Relaxed structures: NaFeO2

Biaxial strain was applied to NaFeO2 in the (100) plane. Positive strain is tensile. The atoms and the rest of the lattice relaxed, so that the only stress is the imposed one.

NaFeO2 (C2/m), +0.8% biaxial strain in the (100) plane, spin-polarized, relaxed in PBE (GPAW):
{"group": "C2/m", "cell": {"a": 5.354, "b": 3.049, "c": 5.712, "beta": 108.92}, "sites": [["Fe", "2d", 0, 0.5, 0.5], ["Na", "2a", 0, 0, 0], ["O", "4i", 0.2319, 0, 0.6997]]}

NaFeO2 (C2/m), +1.6% biaxial strain in the (100) plane, spin-polarized, relaxed in PBE (GPAW):
{"group": "C2/m", "cell": {"a": 5.334, "b": 3.073, "c": 5.757, "beta": 109.24}, "sites": [["Fe", "2d", 0, 0.5, 0.5], ["Na", "2a", 0, 0, 0], ["O", "4i", 0.2334, 0, 0.6989]]}

NaFeO2 (C2/m), +2.4% biaxial strain in the (100) plane, spin-polarized, relaxed in PBE (GPAW):
{"group": "C2/m", "cell": {"a": 5.315, "b": 3.097, "c": 5.803, "beta": 109.58}, "sites": [["Fe", "2d", 0, 0.5, 0.5], ["Na", "2a", 0, 0, 0], ["O", "4i", 0.235, 0, 0.6981]]}

NaFeO2 (C2/m), +2.4% biaxial strain in the (100) plane, other dimensions held, spin-polarized, relaxed in PBE (GPAW):
{"group": "C2/m", "cell": {"a": 5.388, "b": 3.097, "c": 5.803, "beta": 109.06}, "sites": [["Fe", "2d", 0, 0.5, 0.5], ["Na", "2a", 0, 0, 0], ["O", "4i", 0.2322, 0, 0.6965]]}
